Monoclinic Ca3MnRhO6 from first principles

The starting structure is that of Ca3CuRhO6 (C2/c), with Cu replaced by Mn.

Method
VASP relaxed the atoms and the lattice in PBE+U, with PBE PAW potentials (O, Ca_pv, Mn_pv, Rh_pv), a 520 eV cutoff, Gaussian smearing of 0.05 eV, U = 3.9 eV on Mn d and 4×4×4 k-points along the computed cell's own vectors. r2SCAN was run once at that geometry, with no U, from the same starting spins. The spins are collinear and spin–orbit coupling is left out, so no moment has an orbital part. An atom's moment is the part within a sphere round it, so the atoms' moments needn't add up to the cell's. In a test, such moments on V to Ni lay typically 0.2 to 0.4 μB from measured ordered moments. In a test, a search of spin orders like the one below ended with antiparallel spins for three in four known antiferromagnets, and with parallel ones for seven in eight ferromagnets.

Computing times, on virtual CPUs of a shared Intel Xeon server
Method | k-points | Work | Runs | Total CPU time
PBE+U (VASP) | 4×4×4 | 1 cell of 22 atoms, relaxed | 6 | 2.8 h
r2SCAN (VASP) | 4×4×4 | 1 cell of 22 atoms, fixed geometry | 1 | 45 min
A total includes any relaxation, mostly from another method's geometry, and further runs for band edges, spin states, other properties or references, whose cells and meshes can differ.

The PBE+U formation energy is against the pure elements, each relaxed by the same method but with no U on Mn. It includes the fitted corrections of Wang et al. (2021) that the Materials Project uses: −0.687 eV for each O and −1.668 eV for each Mn. In a test on known compounds, such values lay typically 0.05 eV per atom from measured enthalpies, and over 0.18 in one case of ten. It doesn't show whether the crystal is stable against other compounds.

Results
Property | Method and value
Net spin moment of the 22-atom cell | PBE+U gives 0.00 μB, r2SCAN gives 0.00 μB
Formation energy | PBE+U gives −2.555 eV/atom
Volume | PBE+U gives 12.33 Å³ per atom

In PBE+U the state given has antiparallel spins that cancel, and a gap at the computed k-points. Its spins started with sizes of 5 μB on Mn. The crystal was first relaxed from a start with parallel spins, and one other pattern of signs was then tried at that geometry. That lay 9 meV per atom of Mn below the first state, so it was relaxed in its turn and is the one given. The first had parallel spins, with a net moment of 8.00 μB for this cell. So small a difference leaves the true order open. The relaxation kept the symmetry of the atoms and their starting spins. Any distortions of under 0.02 Å were then averaged out.

Structure
The crystal is monoclinic (C2/c). Its 22-atom cell in POSCAR format:
Ca3MnRhO6
1.0
4.5717 -4.6135 -0.0471
4.5717 4.6135 -0.0471
-0.1069 0 6.4322
O Ca Mn Rh
12 6 2 2
Direct
0.2024 0.0641 0.9171
0.5199 0.8965 0.7004
0.0641 0.2024 0.4171
0.9359 0.7976 0.5829
0.2949 0.6047 0.4602
0.6047 0.2949 0.9602
0.8965 0.5199 0.2004
0.7976 0.9359 0.0829
0.4801 0.1035 0.2996
0.3953 0.7051 0.0398
0.7051 0.3953 0.5398
0.1035 0.4801 0.7996
0.3803 0.2433 0.6215
0.2433 0.3803 0.1215
0.893 0.107 0.75
0.6197 0.7567 0.3785
0.107 0.893 0.25
0.7567 0.6197 0.8785
0.7302 0.2698 0.25
0.2698 0.7302 0.75
0.5 0 0
0 0.5 0.5

Spin moments in μB, in the same order of atoms:
PBE+U: −0.02 0.03 0.02 −0.02 0.02 −0.02 −0.03 0.02 −0.03 0.02 −0.02 0.03 0.00 0.00 0.00 0.00 0.00 0.00 3.94 −3.95 0.00 0.00
r2SCAN: −0.04 0.00 0.04 −0.04 −0.01 0.01 0.00 0.04 0.00 −0.01 0.01 0.00 0.01 −0.01 0.00 −0.01 0.00 0.01 3.73 −3.73 0.00 0.00